Relaxed structures: PdSe2

Biaxial strain was applied to PdSe2 in the (110) plane. Positive strain is tensile. The atoms and the rest of the lattice relaxed, so that the only stress is the imposed one.

PdSe2 (Pa-3), -1.5% biaxial strain in the (110) plane, relaxed in r2SCAN (VASP):
{"group": "P2_1/c", "cell": {"a": 6.193, "b": 6.144, "c": 6.316, "beta": 92.07}, "sites": [["Pd", "2a", 0, 0, 0], ["Pd", "2d", 0.5, 0, 0.5], ["Se", "4e", 0.1102, 0.6117, 0.8909], ["Se", "4e", 0.3877, 0.112, 0.8888]]}

PdSe2 (Pa-3), -1.5% biaxial strain in the (110) plane, relaxed in LDA (GPAW):
{"group": "P2_1/c", "cell": {"a": 6.11, "b": 6.002, "c": 6.102, "beta": 92.01}, "sites": [["Pd", "2a", 0, 0, 0], ["Pd", "2d", 0.5, 0, 0.5], ["Se", "4e", 0.1179, 0.6189, 0.8823], ["Se", "4e", 0.3803, 0.1173, 0.8797]]}

PdSe2 (Pa-3), -1.5% biaxial strain in the (110) plane, relaxed in PBEsol (SIESTA):
{"group": "P2_1/c", "cell": {"a": 6.214, "b": 6.111, "c": 6.213, "beta": 91.95}, "sites": [["Pd", "2a", 0, 0, 0], ["Pd", "2d", 0.5, 0, 0.5], ["Se", "4e", 0.1167, 0.6175, 0.8834], ["Se", "4e", 0.3812, 0.1163, 0.8805]]}

PdSe2 (Pa-3), -0.75% biaxial strain in the (110) plane, relaxed in r2SCAN (VASP):
{"group": "P2_1/c", "cell": {"a": 6.226, "b": 6.191, "c": 6.262, "beta": 91.02}, "sites": [["Pd", "2a", 0, 0, 0], ["Pd", "2d", 0.5, 0, 0.5], ["Se", "4e", 0.1105, 0.6113, 0.89], ["Se", "4e", 0.3885, 0.1114, 0.8889]]}

PdSe2 (Pa-3), -0.75% biaxial strain in the (110) plane, relaxed in LDA (GPAW):
{"group": "P2_1/c", "cell": {"a": 6.101, "b": 6.047, "c": 6.095, "beta": 90.98}, "sites": [["Pd", "2a", 0, 0, 0], ["Pd", "2d", 0.5, 0, 0.5], ["Se", "4e", 0.1175, 0.6181, 0.8825], ["Se", "4e", 0.3816, 0.1173, 0.8813]]}

PdSe2 (Pa-3), -0.75% biaxial strain in the (110) plane, relaxed in PBEsol (SIESTA):
{"group": "P2_1/c", "cell": {"a": 6.209, "b": 6.157, "c": 6.209, "beta": 90.98}, "sites": [["Pd", "2a", 0, 0, 0], ["Pd", "2d", 0.5, 0, 0.5], ["Se", "4e", 0.1167, 0.6171, 0.8835], ["Se", "4e", 0.3823, 0.1166, 0.882]]}

PdSe2 (Pa-3), +0.75% biaxial strain in the (110) plane, relaxed in r2SCAN (VASP):
{"group": "P2_1/c", "cell": {"a": 6.234, "b": 6.284, "c": 6.23, "beta": 90.96}, "sites": [["Pd", "2a", 0, 0, 0], ["Pd", "2d", 0.5, 0, 0.5], ["Se", "4e", 0.1112, 0.1102, 0.6113], ["Se", "4e", 0.3895, 0.6102, 0.6101]]}

PdSe2 (Pa-3), +0.75% biaxial strain in the (110) plane, relaxed in LDA (GPAW):
{"group": "P2_1/c", "cell": {"a": 6.09, "b": 6.139, "c": 6.089, "beta": 90.93}, "sites": [["Pd", "2a", 0, 0, 0], ["Pd", "2d", 0.5, 0, 0.5], ["Se", "4e", 0.1175, 0.1169, 0.6176], ["Se", "4e", 0.3834, 0.6176, 0.6163]]}

PdSe2 (Pa-3), +0.75% biaxial strain in the (110) plane, relaxed in PBEsol (SIESTA):
{"group": "P2_1/c", "cell": {"a": 6.202, "b": 6.25, "c": 6.197, "beta": 90.94}, "sites": [["Pd", "2a", 0, 0, 0], ["Pd", "2d", 0.5, 0, 0.5], ["Se", "4e", 0.1171, 0.1166, 0.6171], ["Se", "4e", 0.384, 0.6171, 0.6156]]}

PdSe2 (Pa-3), +1.5% biaxial strain in the (110) plane, relaxed in r2SCAN (VASP):
{"group": "P2_1/c", "cell": {"a": 6.234, "b": 6.331, "c": 6.222, "beta": 91.91}, "sites": [["Pd", "2a", 0, 0, 0], ["Pd", "2d", 0.5, 0, 0.5], ["Se", "4e", 0.1116, 0.1096, 0.6118], ["Se", "4e", 0.3897, 0.6096, 0.6095]]}

PdSe2 (Pa-3), +1.5% biaxial strain in the (110) plane, relaxed in LDA (GPAW):
{"group": "P2_1/c", "cell": {"a": 6.089, "b": 6.184, "c": 6.086, "beta": 91.84}, "sites": [["Pd", "2a", 0, 0, 0], ["Pd", "2d", 0.5, 0, 0.5], ["Se", "4e", 0.1176, 0.1162, 0.6176], ["Se", "4e", 0.3844, 0.6175, 0.6151]]}

PdSe2 (Pa-3), +1.5% biaxial strain in the (110) plane, relaxed in PBEsol (SIESTA):
{"group": "P2_1/c", "cell": {"a": 6.199, "b": 6.297, "c": 6.195, "beta": 91.87}, "sites": [["Pd", "2a", 0, 0, 0], ["Pd", "2d", 0.5, 0, 0.5], ["Se", "4e", 0.1173, 0.1163, 0.6174], ["Se", "4e", 0.3848, 0.6174, 0.6145]]}

PdSe2 (Pa-3), +1.5% biaxial strain in the (110) plane, other dimensions held, relaxed in r2SCAN (VASP):
{"group": "P2_1/c", "cell": {"a": 6.284, "b": 6.331, "c": 6.284, "beta": 90.85}, "sites": [["Pd", "2a", 0, 0, 0], ["Pd", "2d", 0.5, 0, 0.5], ["Se", "4e", 0.1104, 0.1095, 0.6104], ["Se", "4e", 0.3902, 0.6093, 0.6095]]}

PdSe2 (Pa-3), +1.5% biaxial strain in the (110) plane, other dimensions held, relaxed in LDA (GPAW):
{"group": "P2_1/c", "cell": {"a": 6.139, "b": 6.184, "c": 6.139, "beta": 90.85}, "sites": [["Pd", "2a", 0, 0, 0], ["Pd", "2d", 0.5, 0, 0.5], ["Se", "4e", 0.1157, 0.1151, 0.6158], ["Se", "4e", 0.3851, 0.6155, 0.6146]]}

PdSe2 (Pa-3), +1.5% biaxial strain in the (110) plane, other dimensions held, relaxed in PBEsol (SIESTA):
{"group": "P2_1/c", "cell": {"a": 6.251, "b": 6.297, "c": 6.251, "beta": 90.85}, "sites": [["Pd", "2a", 0, 0, 0], ["Pd", "2d", 0.5, 0, 0.5], ["Se", "4e", 0.116, 0.1155, 0.6161], ["Se", "4e", 0.3849, 0.6159, 0.6147]]}
